Relaxed structures: Sr3Cu4Al2

In Sr3Cu4Al2, one Sr atom in 9 (15-fold site) was replaced by K, Y or Ba. All runs used one cell of 27 atoms, in which the atoms and the lattice relaxed.

Sr3Cu4Al2 (C2/m), relaxed in HSE06:
{"group": "C2/m", "cell": {"a": 11.308, "b": 4.405, "c": 8.684, "beta": 101.36}, "sites": [["Al", "4i", 0.1781, 0.5, 0.7896], ["Cu", "4i", 0.0939, 0, 0.6541], ["Cu", "4i", 0.2498, 0.5, 0.0802], ["Sr", "2a", 0, 0, 0], ["Sr", "4i", 0.1225, 0.5, 0.383]]}

Sr3Cu4Al2 (C2/m), relaxed in HSE12:
{"group": "C2/m", "cell": {"a": 11.304, "b": 4.414, "c": 8.688, "beta": 101.14}, "sites": [["Al", "4i", 0.1782, 0.5, 0.7898], ["Cu", "4i", 0.0945, 0, 0.6551], ["Cu", "4i", 0.25, 0.5, 0.0799], ["Sr", "2a", 0, 0, 0], ["Sr", "4i", 0.1226, 0.5, 0.3828]]}

K substituting for Sr (15-fold site) in Sr3Cu4Al2 (C2/m), 1 in 9, relaxed in r2SCAN:
27
Lattice="1.838 0 -8.4519 -5.6423 -6.5182 -0.029 -5.6423 6.5182 -0.029" pbc="T T T"
Cu -6.789 -2.177 -7.809
Cu -1.145 0 -7.782
Cu -6.789 2.177 -7.809
Al -6.145 0 -6.763
Al -0.542 -2.16 -6.69
Al -0.542 2.16 -6.69
Cu -5.462 -2.197 -5.648
Cu -5.462 2.197 -5.648
Cu 0.133 0 -5.53
Sr -3.113 -4.39 -5.208
Sr -3.161 0 -5.201
Sr -3.113 4.39 -5.208
Sr -6.305 -4.323 -3.306
Sr -6.305 4.323 -3.306
K -6.335 0 -3.239
Cu -3.856 -2.198 -2.927
Cu -9.674 0 -2.944
Cu -3.856 2.198 -2.927
Al -8.972 -2.17 -1.789
Al -3.181 0 -1.798
Al -8.972 2.17 -1.789
Cu -2.67 -2.176 -0.686
Cu -8.394 0 -0.727
Cu -2.67 2.176 -0.686
Sr -5.649 -2.164 -0.032
Sr -0.027 0 0.001
Sr -5.649 2.164 -0.032

K substituting for Sr (15-fold site) in Sr3Cu4Al2 (C2/m), 1 in 9, relaxed in PBEsol:
27
Lattice="1.888 0 -8.2891 -5.5763 -6.4741 0.0193 -5.5763 6.4741 0.0193" pbc="T T T"
Sr 1.858 0 -8.287
Cu -6.629 -2.162 -7.558
Cu -1.067 0 -7.611
Cu -6.629 2.162 -7.558
Al -0.471 -2.147 -6.524
Al -6 0 -6.523
Al -0.471 2.147 -6.524
Cu -5.275 -2.184 -5.361
Cu -5.275 2.184 -5.361
Cu 0.231 0 -5.336
Sr -3.002 -4.37 -5.08
Sr -3.03 0 -5.099
Sr -3.002 4.37 -5.08
Sr -6.24 -4.303 -3.171
Sr -6.24 4.303 -3.171
K -6.259 0 -3.092
Cu -3.866 -2.187 -2.953
Cu -3.866 2.187 -2.953
Cu -9.589 0 -2.879
Al -3.139 0 -1.781
Al -8.862 -2.156 -1.696
Al -8.862 2.156 -1.696
Cu -2.645 -2.16 -0.677
Cu -2.645 2.16 -0.677
Cu -8.298 0 -0.642
Sr -5.585 -2.155 0.017
Sr -5.585 2.155 0.017

K substituting for Sr (15-fold site) in Sr3Cu4Al2 (C2/m), 1 in 9, relaxed in HSE06:
27
Lattice="1.8278 0 -8.5237 -5.6809 -6.6154 -0.0444 -5.6809 6.6154 -0.0444" pbc="T T T"
Sr 1.804 0 -8.522
Cu -6.857 -2.209 -7.903
Cu -1.17 0 -7.86
Cu -6.857 2.209 -7.903
Al -6.206 0 -6.853
Al -0.579 -2.191 -6.742
Al -0.579 2.191 -6.742
Cu -5.513 -2.229 -5.707
Cu -5.513 2.229 -5.707
Cu 0.118 0 -5.568
Sr -3.141 -4.458 -5.272
Sr -3.18 0 -5.269
Sr -3.141 4.458 -5.272
Sr -6.367 -4.391 -3.34
K -6.383 0 -3.281
Sr -6.367 4.391 -3.34
Cu -3.898 -2.229 -2.969
Cu -9.749 0 -3.01
Cu -3.898 2.229 -2.969
Al -9.038 -2.205 -1.831
Al -3.18 0 -1.828
Al -9.038 2.205 -1.831
Cu -8.447 0 -0.767
Cu -2.692 -2.207 -0.691
Cu -2.692 2.207 -0.691
Sr -5.689 -2.197 -0.046
Sr -5.689 2.197 -0.046

K substituting for Sr (15-fold site) in Sr3Cu4Al2 (C2/m), 1 in 9, relaxed in HSE12:
27
Lattice="1.8181 0 -8.5134 -5.6842 -6.63 -0.0516 -5.6842 6.63 -0.0516" pbc="T T T"
Cu -6.867 -2.214 -7.903
Cu -1.175 0 -7.853
Cu -6.867 2.214 -7.903
Al -6.214 0 -6.862
Al -0.585 -2.195 -6.738
Al -0.585 2.195 -6.738
Cu -5.52 -2.234 -5.709
Cu -5.52 2.234 -5.709
Cu 0.111 0 -5.561
Sr -3.148 -4.47 -5.271
Sr -3.183 0 -5.269
Sr -3.148 4.47 -5.271
Sr -6.378 -4.401 -3.344
K -6.391 0 -3.287
Sr -6.378 4.401 -3.344
Cu -3.907 -2.233 -2.97
Cu -9.762 0 -3.022
Cu -3.907 2.233 -2.97
Al -9.05 -2.211 -1.838
Al -3.184 0 -1.826
Al -9.05 2.211 -1.838
Cu -8.454 0 -0.784
Cu -2.701 -2.212 -0.694
Cu -2.701 2.212 -0.694
Sr -5.693 -2.201 -0.054
Sr -5.693 2.201 -0.054
Sr -0.022 0 0

Y substituting for Sr (15-fold site) in Sr3Cu4Al2 (C2/m), 1 in 9, relaxed in r2SCAN:
27
Lattice="1.8065 0 -8.3031 -5.5622 -6.5016 -0.0318 -5.5622 6.5016 -0.0318" pbc="T T T"
Cu -6.663 -2.156 -7.666
Cu -1.089 0 -7.65
Cu -6.663 2.156 -7.666
Al -0.535 -2.183 -6.569
Al -0.535 2.183 -6.569
Al -6.149 0 -6.531
Cu 0.164 0 -5.416
Cu -5.44 -2.124 -5.324
Cu -5.44 2.124 -5.324
Sr -3.076 0 -5.166
Sr -3.072 -4.323 -5.14
Sr -3.072 4.323 -5.14
Y -6.186 0 -3.277
Sr -6.251 -4.35 -3.205
Sr -6.251 4.35 -3.205
Cu -4.038 -2.126 -2.958
Cu -9.367 0 -2.984
Cu -4.038 2.126 -2.958
Al -8.71 -2.163 -1.827
Al -3.348 0 -1.768
Al -8.71 2.163 -1.827
Cu -2.654 -2.162 -0.714
Cu -8.074 0 -0.731
Cu -2.654 2.162 -0.714
Sr -5.569 -2.157 -0.059
Sr -11.076 0 -0.079
Sr -5.569 2.157 -0.059

Y substituting for Sr (15-fold site) in Sr3Cu4Al2 (C2/m), 1 in 9, relaxed in PBEsol:
27
Lattice="1.7994 0 -8.2126 -5.494 -6.4495 -0.0214 -5.494 6.4495 -0.0214" pbc="T T T"
Cu -6.579 -2.138 -7.571
Cu -6.579 2.138 -7.571
Cu -1.064 0 -7.543
Al -0.513 -2.166 -6.472
Al -0.513 2.166 -6.472
Al -6.067 0 -6.438
Cu 0.21 0 -5.299
Cu -5.354 -2.107 -5.229
Cu -5.354 2.107 -5.229
Sr -3.016 -4.276 -5.089
Sr -3.024 0 -5.099
Sr -3.016 4.276 -5.089
Y -6.128 0 -3.219
Sr -6.176 -4.316 -3.149
Sr -6.176 4.316 -3.149
Cu -9.275 0 -2.994
Cu -3.998 -2.111 -2.938
Cu -3.998 2.111 -2.938
Al -8.596 -2.146 -1.816
Al -8.596 2.146 -1.816
Al -3.308 0 -1.747
Cu -2.609 -2.144 -0.7
Cu -7.964 0 -0.726
Cu -2.609 2.144 -0.7
Sr -10.939 0 -0.061
Sr -5.499 -2.138 -0.047
Sr -5.499 2.138 -0.047

Y substituting for Sr (15-fold site) in Sr3Cu4Al2 (C2/m), 1 in 9, relaxed in HSE06:
27
Lattice="1.7843 0 -8.3929 -5.5918 -6.5817 -0.0534 -5.5918 6.5817 -0.0534" pbc="T T T"
Cu -6.729 -2.183 -7.786
Cu -1.133 0 -7.756
Cu -6.729 2.183 -7.786
Al -0.578 -2.209 -6.647
Al -6.228 0 -6.614
Al -0.578 2.209 -6.647
Cu 0.137 0 -5.487
Cu -5.493 -2.15 -5.408
Cu -5.493 2.15 -5.408
Sr -3.108 -4.371 -5.217
Sr -3.116 0 -5.243
Sr -3.108 4.371 -5.217
Sr -6.297 -4.404 -3.262
Y -6.242 0 -3.33
Sr -6.297 4.404 -3.262
Cu -4.063 -2.152 -3.01
Cu -9.422 0 -3.045
Cu -4.063 2.152 -3.01
Al -8.732 -2.185 -1.888
Al -8.732 2.185 -1.888
Al -3.373 0 -1.808
Cu -2.667 -2.19 -0.73
Cu -8.12 0 -0.749
Cu -2.667 2.19 -0.73
Sr -5.596 -2.187 -0.08
Sr -11.135 0 -0.122
Sr -5.596 2.187 -0.08

Y substituting for Sr (15-fold site) in Sr3Cu4Al2 (C2/m), 1 in 9, relaxed in HSE12:
27
Lattice="1.7705 0 -8.3953 -5.5885 -6.5924 -0.062 -5.5885 6.5924 -0.062" pbc="T T T"
Cu -6.731 -2.187 -7.8
Cu -1.142 0 -7.766
Cu -6.731 2.187 -7.8
Al -0.591 -2.212 -6.654
Al -0.591 2.212 -6.654
Al -6.238 0 -6.625
Cu 0.128 0 -5.494
Cu -5.498 -2.153 -5.421
Cu -5.498 2.153 -5.421
Sr -3.122 0 -5.254
Sr -3.114 -4.377 -5.226
Sr -3.114 4.377 -5.226
Sr -6.3 -4.41 -3.273
Y -6.245 0 -3.34
Sr -6.3 4.41 -3.273
Cu -9.423 0 -3.056
Cu -4.064 -2.155 -3.019
Cu -4.064 2.155 -3.019
Al -8.724 -2.186 -1.901
Al -8.724 2.186 -1.901
Al -3.37 0 -1.815
Cu -8.123 0 -0.756
Cu -2.67 -2.195 -0.734
Cu -2.67 2.195 -0.734
Sr -5.592 -2.192 -0.089
Sr -11.129 0 -0.139
Sr -5.592 2.192 -0.089

Ba substituting for Sr (15-fold site) in Sr3Cu4Al2 (C2/m), 1 in 9, relaxed in r2SCAN:
27
Lattice="1.8071 0 -8.4967 -5.6495 -6.5205 -0.0513 -5.6495 6.5205 -0.0513" pbc="T T T"
Sr -3.843 -2.191 -8.529
Sr 1.792 0 -8.486
Sr -3.843 2.191 -8.529
Cu -6.837 -2.179 -7.896
Cu -6.837 2.179 -7.896
Cu -1.168 0 -7.835
Al -6.208 0 -6.832
Al -0.577 -2.163 -6.733
Al -0.577 2.163 -6.733
Cu -5.537 -2.189 -5.713
Cu -5.537 2.189 -5.713
Cu 0.108 0 -5.579
Sr -3.176 -4.342 -5.27
Sr -3.145 0 -5.279
Sr -3.176 4.342 -5.27
Sr -6.325 -4.344 -3.336
Ba -6.317 0 -3.335
Sr -6.325 4.344 -3.336
Cu -9.647 0 -3.006
Cu -3.886 -2.187 -2.923
Cu -3.886 2.187 -2.923
Al -8.954 -2.173 -1.846
Al -3.196 0 -1.801
Al -8.954 2.173 -1.846
Cu -8.381 0 -0.758
Cu -2.675 -2.177 -0.69
Cu -2.675 2.177 -0.69

Ba substituting for Sr (15-fold site) in Sr3Cu4Al2 (C2/m), 1 in 9, relaxed in PBEsol:
27
Lattice="1.8503 0 -8.3016 -5.5777 -6.4849 -0.0061 -5.5777 6.4849 -0.0061" pbc="T T T"
Sr -3.73 -2.181 -8.285
Sr 1.835 0 -8.297
Sr -3.73 2.181 -8.285
Cu -6.67 -2.165 -7.618
Cu -1.085 0 -7.623
Cu -6.67 2.165 -7.618
Al -6.057 0 -6.576
Al -0.499 -2.154 -6.545
Al -0.499 2.154 -6.545
Cu -5.335 -2.18 -5.399
Cu -5.335 2.18 -5.399
Cu 0.21 0 -5.35
Sr -3.058 -4.335 -5.125
Sr -3.033 0 -5.14
Sr -3.058 4.335 -5.125
Sr -6.255 -4.318 -3.194
Ba -6.242 0 -3.177
Sr -6.255 4.318 -3.194
Cu -3.902 -2.179 -2.951
Cu -9.564 0 -2.953
Cu -3.902 2.179 -2.951
Al -8.839 -2.162 -1.754
Al -3.163 0 -1.77
Al -8.839 2.162 -1.754
Cu -2.657 -2.165 -0.686
Cu -8.275 0 -0.687
Cu -2.657 2.165 -0.686

Ba substituting for Sr (15-fold site) in Sr3Cu4Al2 (C2/m), 1 in 9, relaxed in HSE06:
27
Lattice="1.8027 0 -8.54 -5.6855 -6.6192 -0.0621 -5.6855 6.6192 -0.0621" pbc="T T T"
Sr -3.882 -2.227 -8.583
Sr -3.882 2.227 -8.583
Sr 1.789 0 -8.528
Cu -6.884 -2.21 -7.95
Cu -1.186 0 -7.886
Cu -6.884 2.21 -7.95
Al -6.264 0 -6.87
Al -0.599 -2.196 -6.765
Al -0.599 2.196 -6.765
Cu -5.563 -2.226 -5.718
Cu -5.563 2.226 -5.718
Cu 0.111 0 -5.589
Sr -3.194 -4.41 -5.317
Sr -3.163 0 -5.327
Sr -3.194 4.41 -5.317
Sr -6.386 -4.415 -3.354
Ba -6.379 0 -3.353
Sr -6.386 4.415 -3.354
Cu -9.723 0 -3.062
Cu -3.94 -2.223 -2.981
Cu -3.94 2.223 -2.981
Al -9.007 -2.207 -1.879
Al -9.007 2.207 -1.879
Al -3.217 0 -1.829
Cu -8.437 0 -0.776
Cu -2.701 -2.209 -0.702
Cu -2.701 2.209 -0.702

Ba substituting for Sr (15-fold site) in Sr3Cu4Al2 (C2/m), 1 in 9, relaxed in HSE12:
27
Lattice="1.7862 0 -8.5476 -5.6855 -6.6317 -0.0732 -5.6855 6.6317 -0.0732" pbc="T T T"
Sr -3.901 -2.23 -8.601
Sr -3.901 2.23 -8.601
Sr 1.775 0 -8.536
Cu -6.901 -2.214 -7.976
Cu -6.901 2.214 -7.976
Cu -1.196 0 -7.901
Al -6.274 0 -6.897
Al -0.614 -2.201 -6.776
Al -0.614 2.201 -6.776
Cu -5.579 -2.23 -5.747
Cu -5.579 2.23 -5.747
Cu 0.096 0 -5.604
Sr -3.204 -4.416 -5.332
Sr -3.17 0 -5.341
Sr -3.204 4.416 -5.332
Sr -6.392 -4.425 -3.367
Ba -6.386 0 -3.37
Sr -6.392 4.425 -3.367
Cu -9.724 0 -3.077
Cu -3.94 -2.227 -2.982
Cu -3.94 2.227 -2.982
Al -9.011 -2.211 -1.896
Al -9.011 2.211 -1.896
Al -3.216 0 -1.835
Cu -8.438 0 -0.793
Cu -2.706 -2.214 -0.704
Cu -2.706 2.214 -0.704
